Computed properties of Ge4Bi3SbTe10 (Pm)

Ge4Bi3SbTe10 was modelled from Ge2Sb2Te5 (Cm) by replacing 75% of the Sb by Bi in an ordered pattern.

Structure relaxed by PBE in the program VASP. Also run on that structure: the hybrid HSE06@PBE (GPAW).

Computing times, on virtual CPUs of a shared server
Method | k-points | One run
PBE (VASP) | 3×2×2 | not given
HSE06@PBE (GPAW) | 2×1×1 | 66 s on 4 CPUs
One run is the wall time to compute the 18-atom cell from scratch, at fixed geometry with those k-points, plus any analysis of its bands, orbitals and charges, which differs between methods.

In a related crystal, the band gap still moved on a denser k-mesh. The HSE06@PBE k-mesh misses a band edge, which was reached by a step of 0.37 eV along the PBE bands. Spin-orbit coupling is left out of the properties listed below, though the crystal holds Bi and Te. In PBE, the conduction edge lies off the points of symmetry and was only roughly located, which at times puts the electron mass 10% or more off. A review of the runs doubts the band gap and harmonic-mean electron mass, as the k-points may have missed a band edge, or a crossing of bands.

Property | Method and value
Band gap (eV) | PBE gives 0.33, HSE06@PBE gives 0.83
Formation energy (eV/atom) | PBE gives −0.112
Volume per atom (Å³) | PBE gives 33.73
Harmonic-mean electron mass (m_e) | PBE gives 0.223

In PBE the gap is nearly direct in this ordered cell; the valence edge is mainly Te p; the conduction edge is mainly Bi p, Te p and Sb p.

At 0 K, the machine-learned potential PET-OMat-S finds it unstable, with imaginary vibration at the zone centre (down to 70i cm⁻¹).

Monoclinic, Pm (No. 6), with a = 9.837 Å, b = 6.077 Å, c = 10.164 Å, β = 91.9°
Ge 1a (0.515, 0, 0.4828), 1b (0.015, 1/2, 0.9907), 1a (0.712, 0, 0.0771), 1b (0.217, 1/2, 0.5754)
Bi 1a (0.900, 0, 0.6704), 1a (0.104, 0, 0.3032), 1b (0.603, 1/2, 0.8016)
Sb 1b (0.401, 1/2, 0.1735)
Te 1a (0.593, 0, 0.8148), 1b (0.095, 1/2, 0.3159), 1a (0.782, 0, 0.4004), 1b (0.284, 1/2, 0.9126), 1a (0.986, 0, 0.0113), 1b (0.490, 1/2, 0.5079), 1a (0.202, 0, 0.6072), 1b (0.693, 1/2, 0.1085), 1a (0.404, 0, 0.2195), 1b (0.905, 1/2, 0.7273)